Relaxed structures: BaSr2FeO5

The outermost plane of O on both faces of a (010) film of BaSr2FeO5 was replaced by S or Se. The film has 36 atoms in its cell. They relaxed, at the in-plane lattice that an earlier step gave it.

A (010) film of BaSr2FeO5, about 12 Å thick (on the ordered crystal's own axes), spin-polarized, relaxed in PBEsol:
36
Lattice="11.4519 0 0 0 3.803 0 0 0 24.432" pbc="T T F"
O 1.328 1.901 6.616
O 10.124 1.901 6.616
Sr 2.282 0 7.623
Sr 9.17 0 7.623
Fe 0 1.901 7.789
O 0 0 8.021
Ba 5.726 1.901 8.167
O 4.258 0 9.072
O 7.194 0 9.072
O 1.391 1.901 9.206
O 10.061 1.901 9.206
Ba 0 0 10.65
Sr 3.254 1.901 10.683
O 5.726 1.901 10.691
Sr 8.198 1.901 10.683
Fe 5.726 0 10.857
O 4.218 0 12.029
O 7.234 0 12.029
O 1.508 1.901 12.403
O 9.944 1.901 12.403
Fe 0 1.901 13.575
O 0 0 13.741
Sr 2.472 0 13.749
Sr 8.98 0 13.749
Ba 5.726 1.901 13.782
O 4.335 0 15.226
O 7.117 0 15.226
O 1.468 1.901 15.36
O 9.984 1.901 15.36
Ba 0 0 16.265
O 5.726 1.901 16.411
Fe 5.726 0 16.643
Sr 3.444 1.901 16.809
Sr 8.007 1.901 16.809
O 4.398 0 17.816
O 7.054 0 17.816

A (010) film of BaSr2FeO5, about 12 Å thick (on the ordered crystal's own axes), spin-polarized, relaxed in r2SCAN:
36
Lattice="11.4519 0 0 0 3.803 0 0 0 24.432" pbc="T T F"
O 1.332 1.901 6.545
O 10.12 1.901 6.545
Sr 2.297 0 7.556
Sr 9.155 0 7.556
Fe 0 1.901 7.722
O 0 0 7.947
Ba 5.726 1.901 8.109
O 4.263 0 9.06
O 7.189 0 9.06
O 1.396 1.901 9.149
O 10.056 1.901 9.149
Ba 0 0 10.617
Sr 3.241 1.901 10.667
O 5.726 1.901 10.656
Sr 8.211 1.901 10.667
Fe 5.726 0 10.834
O 4.228 0 12.028
O 7.224 0 12.028
O 1.498 1.901 12.404
O 9.954 1.901 12.404
Fe 0 1.901 13.598
O 0 0 13.776
Sr 2.485 0 13.765
Sr 8.967 0 13.765
Ba 5.726 1.901 13.815
O 4.33 0 15.283
O 7.122 0 15.283
O 1.463 1.901 15.372
O 9.989 1.901 15.372
Ba 0 0 16.323
O 5.726 1.901 16.485
Fe 5.726 0 16.71
Sr 3.429 1.901 16.876
Sr 8.023 1.901 16.876
O 4.394 0 17.887
O 7.058 0 17.887

A (010) film of BaSr2FeO5, about 12 Å thick (on the ordered crystal's own axes), with S for the outermost O, spin-polarized, relaxed in PBEsol:
36
Lattice="11.4519 0 0 0 3.803 0 0 0 24.2012" pbc="T T F"
S 1.051 1.901 5.677
S 10.401 1.901 5.677
Sr 2.3 0 7.572
Sr 9.152 0 7.572
Fe 0 1.901 7.913
O 0 0 8.013
Ba 5.726 1.901 8.049
O 1.599 1.901 8.945
O 9.853 1.901 8.945
O 4.268 0 8.967
O 7.184 0 8.967
Sr 3.302 1.901 10.607
O 5.726 1.901 10.593
Sr 8.15 1.901 10.607
Ba 0 0 10.747
Fe 5.726 0 10.669
O 4.24 0 12.003
O 7.212 0 12.003
O 1.486 1.901 12.198
O 9.966 1.901 12.198
Fe 0 1.901 13.532
Ba 5.726 1.901 13.454
O 0 0 13.608
Sr 2.424 0 13.594
Sr 9.028 0 13.594
O 1.458 1.901 15.234
O 9.994 1.901 15.234
O 4.127 0 15.256
O 7.325 0 15.256
Ba 0 0 16.153
O 5.726 1.901 16.188
Fe 5.726 0 16.288
Sr 3.426 1.901 16.629
Sr 8.026 1.901 16.629
S 4.675 0 18.524
S 6.777 0 18.524

A (010) film of BaSr2FeO5, about 12 Å thick (on the ordered crystal's own axes), with S for the outermost O, spin-polarized, relaxed in r2SCAN:
36
Lattice="11.4519 0 0 0 3.803 0 0 0 24.2012" pbc="T T F"
S 1.051 1.901 5.464
S 10.401 1.901 5.464
Sr 2.317 0 7.452
Sr 9.135 0 7.452
O 0 0 7.848
Fe 0 1.901 7.753
Ba 5.726 1.901 7.997
O 4.225 0 8.924
O 7.227 0 8.924
O 1.594 1.901 8.884
O 9.858 1.901 8.884
Sr 3.292 1.901 10.55
O 5.726 1.901 10.508
Sr 8.16 1.901 10.55
Ba 0 0 10.582
Fe 5.726 0 10.776
O 4.251 0 12.033
O 7.2 0 12.033
O 1.475 1.901 12.168
O 9.977 1.901 12.168
Fe 0 1.901 13.425
Ba 5.726 1.901 13.62
O 0 0 13.693
Sr 2.434 0 13.651
Sr 9.018 0 13.651
O 4.132 0 15.317
O 7.32 0 15.317
O 1.501 1.901 15.277
O 9.951 1.901 15.277
Ba 0 0 16.204
Fe 5.726 0 16.448
O 5.726 1.901 16.353
Sr 3.409 1.901 16.749
Sr 8.043 1.901 16.749
S 4.675 0 18.737
S 6.777 0 18.737

A (010) film of BaSr2FeO5, about 12 Å thick (on the ordered crystal's own axes), with Se for the outermost O, spin-polarized, relaxed in PBEsol:
36
Lattice="11.4519 0 0 0 3.803 0 0 0 24.2012" pbc="T T F"
Se 1.199 1.901 5.468
Se 10.253 1.901 5.468
Sr 2.331 0 7.602
Sr 9.121 0 7.602
Fe 0 1.901 7.847
O 0 0 7.924
Ba 5.726 1.901 8.053
O 1.574 1.901 8.939
O 9.878 1.901 8.939
O 4.275 0 9.006
O 7.177 0 9.006
Sr 3.303 1.901 10.612
O 5.726 1.901 10.619
Sr 8.149 1.901 10.612
Ba 0 0 10.707
Fe 5.726 0 10.693
O 4.242 0 12.02
O 7.21 0 12.02
O 1.484 1.901 12.182
O 9.967 1.901 12.182
Fe 0 1.901 13.508
Ba 5.726 1.901 13.494
O 0 0 13.582
Sr 2.423 0 13.589
Sr 9.029 0 13.589
O 1.451 1.901 15.195
O 10.001 1.901 15.195
O 4.152 0 15.263
O 7.3 0 15.263
Ba 0 0 16.148
O 5.726 1.901 16.277
Fe 5.726 0 16.354
Sr 3.395 1.901 16.599
Sr 8.057 1.901 16.599
Se 4.527 0 18.733
Se 6.925 0 18.733

A (010) film of BaSr2FeO5, about 12 Å thick (on the ordered crystal's own axes), with Se for the outermost O, spin-polarized, relaxed in r2SCAN:
36
Lattice="11.4519 0 0 0 3.803 0 0 0 24.2012" pbc="T T F"
Se 1.191 1.901 5.242
Se 10.261 1.901 5.242
Sr 2.343 0 7.475
Sr 9.108 0 7.475
O 0 0 7.75
Fe 0 1.901 7.702
Ba 5.726 1.901 8.008
O 1.571 1.901 8.875
O 9.88 1.901 8.875
O 4.227 0 8.955
O 7.225 0 8.955
O 5.726 1.901 10.526
Ba 0 0 10.553
Sr 3.292 1.901 10.555
Sr 8.16 1.901 10.555
Fe 5.726 0 10.793
O 4.251 0 12.049
O 7.2 0 12.049
O 1.474 1.901 12.152
O 9.977 1.901 12.152
Fe 0 1.901 13.408
Sr 2.434 0 13.646
Sr 9.018 0 13.646
Ba 5.726 1.901 13.648
O 0 0 13.675
O 1.499 1.901 15.246
O 9.953 1.901 15.246
O 4.155 0 15.326
O 7.297 0 15.326
Ba 0 0 16.194
Fe 5.726 0 16.499
O 5.726 1.901 16.451
Sr 3.383 1.901 16.726
Sr 8.069 1.901 16.726
Se 4.535 0 18.96
Se 6.917 0 18.96
